Triclinic KMnHf2F11 from first principles

The starting structure is that of NaCuZr2F11 (P-1), with Cu replaced by Mn, Zr replaced by Hf, and Na replaced by K.

Method
VASP relaxed the atoms and the lattice in PBE+U, with PBE PAW potentials (F, K_sv, Mn_pv, Hf_pv), a 520 eV cutoff, Gaussian smearing of 0.05 eV, U = 3.9 eV on Mn d and 4×5×3 k-points along the computed cell's own vectors. r2SCAN was run once at that geometry, with no U, from the same starting spins. The spins are collinear and spin–orbit coupling is left out, so no moment has an orbital part. An atom's moment is the part within a sphere round it, so the atoms' moments needn't add up to the cell's. In a test, such moments on V to Ni lay typically 0.2 to 0.4 μB from measured ordered moments.

Computing times, on virtual CPUs of a shared Intel Xeon server
Method | k-points | Work | Runs | Total CPU time
PBE+U (VASP) | 4×5×3 | 1 cell of 15 atoms, relaxed | 2 | 71 min
r2SCAN (VASP) | 4×5×3 | 1 cell of 15 atoms, fixed geometry | 1 | 1.9 h
A total includes any relaxation, mostly from another method's geometry, and further runs for band edges, spin states, other properties or references, whose cells and meshes can differ.

The PBE+U formation energy is against the pure elements, each relaxed by the same method but with no U on Mn. It includes the fitted corrections of Wang et al. (2021) that the Materials Project uses: −0.462 eV for each F and −1.668 eV for each Mn. In a test on known compounds, such values lay typically 0.05 eV per atom from measured enthalpies, and over 0.18 in one case of ten. It doesn't show whether the crystal is stable against other compounds.

Results
Property | Method and value
Net spin moment of the 15-atom cell | PBE+U gives 5.00 μB, r2SCAN gives 5.00 μB
Formation energy | PBE+U gives −3.835 eV/atom
Volume | PBE+U gives 15.80 Å³ per atom

In PBE+U the state given has parallel spins, and a gap at the computed k-points. Its spins started with sizes of 5 μB on Mn. The crystal was relaxed from a start with parallel spins. No other order was tried, so the true one is left open. The relaxation kept the symmetry of the atoms and their starting spins. Any distortions of under 0.02 Å were then averaged out.

Structure
The crystal is triclinic (P-1). Its 15-atom cell in JSON:
{"lattice_angstrom": [[5.8412, 0.0526, 0.0172], [-1.6472, 5.6521, -0.3094], [-0.8798, -3.4597, 7.3405]], "species": ["F", "F", "F", "F", "F", "F", "F", "F", "F", "F", "F", "K", "Mn", "Hf", "Hf"], "fractional": [[0.241, 0.793, 0.1353], [0.2096, 0.9257, 0.6932], [0.7444, 0.4991, 0.6771], [0.759, 0.207, 0.8647], [0.3925, 0.323, 0.0177], [0.7904, 0.0743, 0.3068], [0.7703, 0.6177, 0.35], [0.2297, 0.3823, 0.65], [0.2556, 0.5009, 0.3229], [0.5, 0.0, 0.5], [0.6075, 0.677, 0.9823], [0.0, 0.0, 0.0], [0.0, 0.5, 0.5], [0.4878, 0.2773, 0.7593], [0.5122, 0.7227, 0.2407]]}

Spin moments in μB, in the same order of atoms:
PBE+U: 0.00 0.01 0.02 0.00 0.00 0.01 0.01 0.01 0.02 0.00 0.00 0.00 4.70 0.01 0.01
r2SCAN: 0.00 0.02 0.02 0.00 0.00 0.02 0.02 0.02 0.02 0.00 0.00 0.00 4.65 0.01 0.01